Computed properties of V5NbC2N4 (Amm2)

V5NbC2N4 was derived from Ta5NbC2N4 (Amm2; itself made from TaN by substitution) by replacing Ta by V.

Our DFT code relaxed the cell in r2SCAN, with our DFT code's soft PAW datasets, plane waves to 500 eV, Gaussian smearing of 0.1 eV. A copy was also relaxed with PBEsol (our DFT code).

Computing times, on virtual CPUs of a shared Intel Xeon server
Method | k-points | One run
r2SCAN (our DFT code) | 6×8×8 | 2.1 min on 1 CPU
PBEsol (our DFT code) | 6×8×8 | 98 s on 1 CPU
SCAN+rVV10 (VASP) | 6×8×8 | not given
r2SCAN+SOC (our DFT code) | 6×8×8 | 5.3 min on 4 CPUs
HSE06 (our DFT code) | 6×8×8 | 1.9 min on 8 CPUs
HSEsol (our DFT code) | 6×8×8 | 1.9 min on 8 CPUs
One run is the wall time to compute the 12-atom cell from scratch, at fixed geometry with those k-points, plus any analysis of its bands, orbitals and charges, which differs between methods.

The formation energy's elemental references include diamond-cubic C. The resistivity is only the part that phonons cause in a perfect, ordered crystal, by the Boltzmann equation with harmonic phonons and no thermal expansion. In tests, half of 74 compounds measured 1.1 to 2 times r2SCAN's value, or 1.2 to 2.1 times PBEsol's, in part from their defects. A quarter measured more, carbides often several times as much, and a few about a third less than was computed. The mean over directions is the inverse of the mean conductivity, and is near a polycrystal's value.

The crystal is orthorhombic (Amm2). Its primitive cell in extended XYZ format, in Å:
12
Lattice="5.4266 0 0 0 4.289 2.4921 0 -4.289 2.4921" pbc="T T T"
C 0 1.771 3.952
C 0 -1.771 3.952
N 0 0 2.034
N 2.713 -2.651 1.549
N 2.713 2.651 1.549
N 2.713 0 1.888
Nb 0 0 0.03
V 1.359 1.427 2.492
V 1.359 -1.427 2.492
V 2.713 0 4.981
V 4.068 1.427 2.492
V 4.068 -1.427 2.492

At 0 K, r2SCAN finds no imaginary vibration in a supercell of 96 atoms, though the machine-learned potential MACE-MPA-0 finds it unstable, with imaginary vibration at the zone centre (down to 64i cm⁻¹).

Property | r2SCAN | PBEsol
Formation energy (eV/atom) | −0.829 | −0.812
Volume per atom (Å³) | 9.67 | 9.48
Resistivity from phonons at 300 K (mean over directions), in μΩ cm | 37.8 | 34.6
Bulk modulus (GPa) | n/a | 292

It has no band gap in r2SCAN, and the states at the Fermi level are mainly V d. It has none in HSE06 or HSEsol either. The machine-learned potential MACE-MPA-0 disagrees on the formation energy, giving −0.536 eV/atom.